Relaxed structures: Pb3O4

In Pb3O4, one O atom in 16 (site 1 of 2) was replaced by B, Si or Br. All runs used one cell of 28 atoms, in which the atoms and the lattice relaxed.

B substituting for O (site 1 of 2) in Pb3O4 (P42/mbc), 1 in 16, spin-polarized, relaxed in r2SCAN:
28
Lattice="-0.0565 0.0565 6.6963 8.9255 0.0161 -0.0745 0.0161 8.9255 0.0745" pbc="T T T"
Pb 1.397 1.516 0.142
O 8.085 3.272 0.059
Pb 4.468 0.042 1.637
O 5.954 1.527 1.637
O 1.697 3.137 1.671
Pb 0.044 4.527 1.711
O 7.58 6.196 1.677
B 2.847 7.33 1.711
O 7.698 3.659 3.214
Pb 5.958 5.897 3.206
Pb 7.426 1.314 3.308
O 3.251 0.956 3.415
Pb 2.979 3.19 3.532
O 1.095 5.338 3.505
O 5.755 8.172 3.47
Pb 1.261 7.607 3.592
Pb 4.456 0.086 4.985
O 6.006 1.636 4.985
O 1.332 2.835 5.021
Pb 8.77 4.4 4.985
O 7.221 5.887 5.023
O 2.9 7.439 5.059
Pb 3.067 5.801 6.526
Pb 7.576 7.534 6.513
O 3.616 1.369 6.575
O 0.799 5.634 6.614
O 5.342 7.806 6.629
Pb 5.684 3.056 6.662

B substituting for O (site 1 of 2) in Pb3O4 (P42/mbc), 1 in 16, spin-polarized, relaxed in PBEsol:
28
Lattice="-0.0768 0.0768 6.7211 8.814 0.0013 -0.1025 0.0013 8.814 0.1025" pbc="T T T"
O 8.013 3.181 0.075
Pb 1.356 1.497 0.19
Pb 4.395 0.027 1.629
O 5.881 1.513 1.629
O 1.749 3.157 1.662
Pb 0.06 4.505 1.732
O 7.526 6.195 1.699
B 2.758 7.203 1.732
O 7.549 3.645 3.183
Pb 5.866 5.802 3.17
Pb 7.336 1.279 3.303
O 3.151 0.926 3.406
O 5.689 8.081 3.501
Pb 2.923 3.17 3.596
O 1.1 5.27 3.553
Pb 1.216 7.57 3.607
Pb 4.384 0.092 4.99
O 5.929 1.637 4.99
O 1.228 2.722 5.012
Pb 8.625 4.334 4.99
O 7.014 5.751 5.069
O 2.83 7.352 5.092
Pb 7.463 7.446 6.486
O 3.559 1.397 6.581
O 0.748 5.621 6.631
Pb 3.048 5.738 6.577
Pb 5.57 3.045 6.676
O 5.218 7.674 6.676

Br substituting for O (site 1 of 2) in Pb3O4 (P42/mbc), 1 in 16, relaxed in r2SCAN:
28
Lattice="-0.0136 -0.0088 6.7398 9.5295 0.094 -0.016 0.11 8.5812 -0.0097" pbc="T T T"
Pb 1.563 1.346 0.03
Pb 6.382 3.16 0.008
O 8.682 3.246 0.04
Pb 4.922 0.185 1.621
O 6.505 1.684 1.68
O 1.657 2.891 1.672
Pb 0.1 4.371 1.705
O 8.097 5.979 1.676
Br 3.57 6.132 1.952
O 8.383 3.566 3.304
Pb 6.594 5.547 3.324
O 3.431 0.752 3.363
Pb 7.803 1.284 3.436
Pb 3.065 3.022 3.398
O 1.132 5.222 3.53
O 6.118 7.87 3.461
Pb 1.651 7.575 3.559
Pb 4.743 0.113 5.046
O 6.281 1.726 5.01
O 1.525 2.74 5.041
Pb 9.466 4.318 5.054
O 7.921 5.801 5.109
O 3.047 7.293 5.208
Pb 3.109 5.26 6.045
O 3.834 1.308 6.637
Pb 8.094 7.378 6.648
O 5.829 7.548 6.596
O 0.956 5.399 6.665

Br substituting for O (site 1 of 2) in Pb3O4 (P42/mbc), 1 in 16, relaxed in PBEsol:
28
Lattice="-0.0378 -0.002 6.7626 9.5308 0.0986 -0.0501 0.1158 8.4133 -0.0018" pbc="T T T"
Pb 1.588 1.283 0.049
Pb 6.413 3.128 -0.008
O 8.717 3.139 0.019
Pb 4.923 0.179 1.605
O 6.553 1.614 1.642
O 1.698 2.857 1.667
Pb 0.106 4.293 1.709
O 8.109 5.912 1.664
Br 3.561 6.005 1.974
O 3.43 0.752 3.331
O 8.374 3.49 3.264
Pb 6.586 5.388 3.271
Pb 7.785 1.201 3.441
Pb 3.045 3.03 3.431
Pb 1.661 7.508 3.544
O 6.117 7.717 3.468
O 1.139 5.127 3.555
O 6.258 1.738 4.988
Pb 9.447 4.228 5.037
Pb 4.724 0.134 5.051
O 1.499 2.642 5.051
O 7.816 5.618 5.13
O 2.996 7.221 5.252
Pb 3.062 5.178 6.084
Pb 8.059 7.252 6.613
O 5.785 7.372 6.613
O 3.839 1.339 6.663
O 0.901 5.351 6.681
